Relaxed structures: Sn3Se5S

Biaxial strain was applied to a sheet of Sn3Se5S in its plane. Positive strain is tensile. Only the atoms relaxed in the strained cells.

A sheet of Sn3Se5S, +1% biaxial strain in its plane, relaxed in PBEsol (Quantum ESPRESSO):
9
Lattice="0 6.6062 0 -5.7211 -3.3031 0 0 0 16.1748" pbc="T T F"
Se -1.907 1.101 6.487
Se 0 4.404 6.487
S -3.814 -2.202 6.641
Sn -5.699 -3.291 8.07
Sn -3.814 -0.025 8.07
Sn -1.929 3.316 8.07
Se -1.899 -1.096 9.654
Se -3.814 2.192 9.654
Se -0.009 2.207 9.654

A sheet of Sn3Se5S, +2% biaxial strain in its plane, relaxed in PBEsol (Quantum ESPRESSO):
9
Lattice="0 6.6716 0 -5.7778 -3.3358 0 0 0 16.1748" pbc="T T F"
Se -1.926 1.112 6.5
Se 0 4.448 6.5
S -3.852 -2.224 6.654
Sn -5.755 -3.323 8.071
Sn -3.852 -0.027 8.071
Sn -1.949 3.349 8.071
Se -1.917 -1.107 9.64
Se -3.852 2.214 9.64
Se -0.008 2.229 9.64

A sheet of Sn3Se5S, +3% biaxial strain in its plane, relaxed in PBEsol (Quantum ESPRESSO):
9
Lattice="0 6.737 0 -5.8344 -3.3685 0 0 0 16.1748" pbc="T T F"
Se -1.945 1.123 6.513
Se 0 4.491 6.513
S -3.89 -2.246 6.667
Sn -5.81 -3.355 8.071
Sn -3.89 -0.028 8.071
Sn -1.969 3.382 8.071
Se -1.936 -1.118 9.627
Se -3.89 2.236 9.627
Se -0.008 2.25 9.627
